Relaxed structures: TiFeIrGa

In TiFeIrGa, a fraction x of the Ga atoms was replaced by In. Every composition used one cell of 12 atoms with 3 of these sites, and the atoms and the lattice relaxed.

TiFeIrGa (started in F-43m), relaxed in AM05 (VASP):
{"group": "I-4m2", "cell": {"a": 4.187, "c": 5.92}, "sites": [["Fe", "2d", 0, 0.5, 0.75], ["Ga", "2a", 0, 0, 0], ["Ir", "2c", 0, 0.5, 0.25], ["Ti", "2b", 0, 0, 0.5]]}

TiFeIrGa (started in F-43m), relaxed in SOGGA (VASP):
{"group": "I-4m2", "cell": {"a": 4.181, "c": 5.912}, "sites": [["Fe", "2d", 0, 0.5, 0.75], ["Ga", "2a", 0, 0, 0], ["Ir", "2c", 0, 0.5, 0.25], ["Ti", "2b", 0, 0, 0.5]]}

TiFeIrGa (F-43m), relaxed in r2SCAN+rVV10 (our DFT code):
{"group": "F-43m", "cell": {"a": 5.939}, "sites": [["Fe", "4d", 0.25, 0.25, 0.75], ["Ga", "4b", 0, 0, 0.5], ["Ir", "4c", 0.25, 0.25, 0.25], ["Ti", "4a", 0, 0, 0]]}

TiFeIrGa (F-43m), relaxed in vdW-DF-C09 (SIESTA):
{"group": "F-43m", "cell": {"a": 5.956}, "sites": [["Fe", "4d", 0.25, 0.25, 0.75], ["Ga", "4b", 0, 0, 0.5], ["Ir", "4c", 0.25, 0.25, 0.25], ["Ti", "4a", 0, 0, 0]]}

Ti3Fe3Ir3InGa2 (Imm2), relaxed in PBEsol (our DFT code) (doubtful: the result may have an error that comes from the set-up or the analysis):
{"group": "Imm2", "cell": {"a": 4.242, "b": 12.716, "c": 6.016}, "sites": [["Fe", "2a", 0, 0, 0.7385], ["Fe", "4d", 0, 0.3295, 0.7558], ["Ga", "4d", 0, 0.1676, 0.5003], ["In", "2b", 0, 0.5, 0.4998], ["Ir", "2a", 0, 0, 0.2634], ["Ir", "4d", 0, 0.3291, 0.2436], ["Ti", "2b", 0, 0.5, 0.0026], ["Ti", "4d", 0, 0.1666, 0.9981]]}

Ti3Fe3Ir3InGa2 (Imm2), relaxed in AM05 (VASP):
{"group": "Imm2", "cell": {"a": 4.237, "b": 12.701, "c": 6.009}, "sites": [["Fe", "2b", 0, 0.5, 0.2614], ["Fe", "4d", 0, 0.1704, 0.2442], ["Ga", "4d", 0, 0.3324, 0.4997], ["In", "2a", 0, 0, 0.5002], ["Ir", "2b", 0, 0.5, 0.7366], ["Ir", "4d", 0, 0.1708, 0.7563], ["Ti", "2a", 0, 0, 0.9974], ["Ti", "4d", 0, 0.3334, 0.0019]]}

Ti3Fe3Ir3InGa2 (Imm2), relaxed in SOGGA (VASP):
{"group": "Imm2", "cell": {"a": 4.23, "b": 12.682, "c": 6.0}, "sites": [["Fe", "2b", 0, 0.5, 0.2613], ["Fe", "4d", 0, 0.1703, 0.2443], ["Ga", "4d", 0, 0.3324, 0.4997], ["In", "2a", 0, 0, 0.5002], ["Ir", "2b", 0, 0.5, 0.7367], ["Ir", "4d", 0, 0.1708, 0.7563], ["Ti", "2a", 0, 0, 0.9974], ["Ti", "4d", 0, 0.3334, 0.0019]]}

Ti3Fe3Ir3InGa2 (Imm2), relaxed in r2SCAN+rVV10 (our DFT code):
{"group": "Imm2", "cell": {"a": 4.25, "b": 12.746, "c": 6.027}, "sites": [["Fe", "2b", 0, 0.5, 0.2606], ["Fe", "4d", 0, 0.1702, 0.2446], ["Ga", "4d", 0, 0.3325, 0.4997], ["In", "2a", 0, 0, 0.5003], ["Ir", "2b", 0, 0.5, 0.737], ["Ir", "4d", 0, 0.1707, 0.7562], ["Ti", "2a", 0, 0, 0.9979], ["Ti", "4d", 0, 0.3331, 0.0016]]}

Ti3Fe3Ir3InGa2 (Imm2), relaxed in HSE06 (our DFT code):
{"group": "Imm2", "cell": {"a": 4.259, "b": 12.776, "c": 6.037}, "sites": [["Fe", "2b", 0, 0.5, 0.2597], ["Fe", "4d", 0, 0.1698, 0.2452], ["Ga", "4d", 0, 0.3327, 0.4998], ["In", "2a", 0, 0, 0.5004], ["Ir", "2b", 0, 0.5, 0.7376], ["Ir", "4d", 0, 0.1705, 0.7558], ["Ti", "2a", 0, 0, 0.9987], ["Ti", "4d", 0, 0.3328, 0.0011]]}

Ti3Fe3Ir3InGa2 (Imm2), relaxed in vdW-DF-C09 (SIESTA):
{"group": "Imm2", "cell": {"a": 4.26, "b": 12.776, "c": 6.041}, "sites": [["Fe", "2b", 0, 0.5, 0.2613], ["Fe", "4d", 0, 0.1703, 0.2443], ["Ga", "4d", 0, 0.3325, 0.4999], ["In", "2a", 0, 0, 0.5003], ["Ir", "2b", 0, 0.5, 0.7363], ["Ir", "4d", 0, 0.171, 0.7564], ["Ti", "2a", 0, 0, 0.9973], ["Ti", "4d", 0, 0.3335, 0.0018]]}

Ti3Fe3Ir3In2Ga (Imm2), relaxed in PBEsol (our DFT code) (doubtful: the result may have an error that comes from the set-up or the analysis):
{"group": "Imm2", "cell": {"a": 4.291, "b": 12.87, "c": 6.089}, "sites": [["Fe", "2a", 0, 0, 0.763], ["Fe", "4d", 0, 0.3381, 0.7432], ["Ga", "2b", 0, 0.5, 0.5012], ["In", "4d", 0, 0.166, 0.4997], ["Ir", "2a", 0, 0, 0.2365], ["Ir", "4d", 0, 0.3385, 0.2575], ["Ti", "2b", 0, 0.5, 0.9967], ["Ti", "4d", 0, 0.1665, 0.001]]}

Ti3Fe3Ir3In2Ga (Imm2), relaxed in r2SCAN+rVV10 (our DFT code):
{"group": "Imm2", "cell": {"a": 4.301, "b": 12.903, "c": 6.101}, "sites": [["Fe", "2b", 0, 0.5, 0.2381], ["Fe", "4d", 0, 0.1623, 0.2562], ["Ga", "2a", 0, 0, 0.4988], ["In", "4d", 0, 0.3339, 0.5004], ["Ir", "2b", 0, 0.5, 0.763], ["Ir", "4d", 0, 0.1617, 0.7429], ["Ti", "2a", 0, 0, 0.0026], ["Ti", "4d", 0, 0.3338, 0.9993]]}

Ti3Fe3Ir3In2Ga (Imm2), relaxed in HSE06 (our DFT code):
{"group": "Imm2", "cell": {"a": 4.31, "b": 12.933, "c": 6.111}, "sites": [["Fe", "2b", 0, 0.5, 0.2394], ["Fe", "4d", 0, 0.1628, 0.2556], ["Ga", "2a", 0, 0, 0.499], ["In", "4d", 0, 0.3338, 0.5004], ["Ir", "2b", 0, 0.5, 0.7623], ["Ir", "4d", 0, 0.162, 0.7432], ["Ti", "2a", 0, 0, 0.0013], ["Ti", "4d", 0, 0.3342, 0.9998]]}

TiFeIrIn (started in F-43m), relaxed in SOGGA (VASP):
{"group": "I-4m2", "cell": {"a": 4.334, "c": 6.128}, "sites": [["Fe", "2c", 0, 0.5, 0.25], ["In", "2a", 0, 0, 0], ["Ir", "2d", 0, 0.5, 0.75], ["Ti", "2b", 0, 0, 0.5]]}

TiFeIrIn (F-43m), relaxed in r2SCAN+rVV10 (our DFT code):
{"group": "F-43m", "cell": {"a": 6.16}, "sites": [["Fe", "4d", 0.25, 0.25, 0.75], ["In", "4b", 0, 0, 0.5], ["Ir", "4c", 0.25, 0.25, 0.25], ["Ti", "4a", 0, 0, 0]]}

TiFeIrIn (F-43m), relaxed in HSE06 (our DFT code):
{"group": "F-43m", "cell": {"a": 6.173}, "sites": [["Fe", "4d", 0.25, 0.25, 0.75], ["In", "4b", 0, 0, 0.5], ["Ir", "4c", 0.25, 0.25, 0.25], ["Ti", "4a", 0, 0, 0]]}
